Crystal record: Rh4PdSi2 (R-3m)

This crystal was modelled from Rh4NiSi2 (R-3m) by replacing Ni by Pd.

How was it computed?
We optimised the atoms and lattice with plane-wave r2SCAN in our DFT code, keeping the symmetry. We then ran LDA+SOC (VASP) on the result. For comparison we relaxed it with PBEsol (our DFT code).

Computing times, on virtual CPUs of a shared AMD EPYC server
Method | k-points | One run
r2SCAN (our DFT code) | 11×11×11 | 90 s on 1 CPU
PBEsol (our DFT code) | 11×11×11 | 49 s on 1 CPU
LDA+SOC (VASP) | 11×11×11 | not given
r2SCAN (our DFT code, second run) | 11×11×11 | 40 s on 1 CPU
RPA@r2SCAN (VASP) | n/a | not given
One run is the wall time to compute the 7-atom cell from scratch, at fixed geometry with those k-points, plus any analysis of its bands, orbitals and charges, which differs between methods. The RPA's time for a cell covers about twenty starts of its program, on the primitive cell and several k-meshes, which count as one run.

A machine-learned potential finds that this structure, once disturbed, distorts and gains at least 87 meV per atom. The density of states is a broadened average over interpolated bands, and can be 20% or more from the value at the Fermi level itself.

What does the calculation predict?
Property | r2SCAN | PBEsol | LDA+SOC
Formation energy (eV/atom) | −0.512 | −0.505 | n/a
Volume per atom (Å³) | 14.13 | 13.87 | n/a
Bulk modulus (GPa) | 196 | 222 | n/a
Density of states at E_F (states/eV per atom) | 0.54 | 0.62 | 0.63
Shear modulus (GPa) | 47 | 47 | n/a
Debye temperature from elasticity (K) | 307 | 305 | n/a

It has no band gap in r2SCAN, and the states at the Fermi level are mainly Rh d.

What is known of its stability?
At 0 K, PBEsol finds no imaginary vibration at the zone centre, though the machine-learned potential MACE-MPA-0 finds it unstable, with imaginary vibration in a supercell of 28 atoms (down to 54i cm⁻¹). The RPA's numerical error is about 5 meV per atom in a crystal with a clear gap and 15 in one without, or at times three times that, so it doesn't resolve smaller differences. In RPA@r2SCAN (VASP), at the r2SCAN geometry, this crystal's formation energy from the elements is −0.431 eV/atom.

Where are the atoms?
The crystal is trigonal (R-3m). Its primitive cell in POSCAR format:
Rh4PdSi2
1.0
-4.0274 0 0
2.0137 -3.4878 0
2.0137 1.1626 7.041
Si Pd Rh
2 1 4
Direct
0.4858 0.2429 0.7287
0.5142 0.7571 0.2713
0 0 0
0.2588 0.1294 0.3881
0.7412 0.8706 0.6119
0.7795 0.3897 0.1692
0.2205 0.6103 0.8308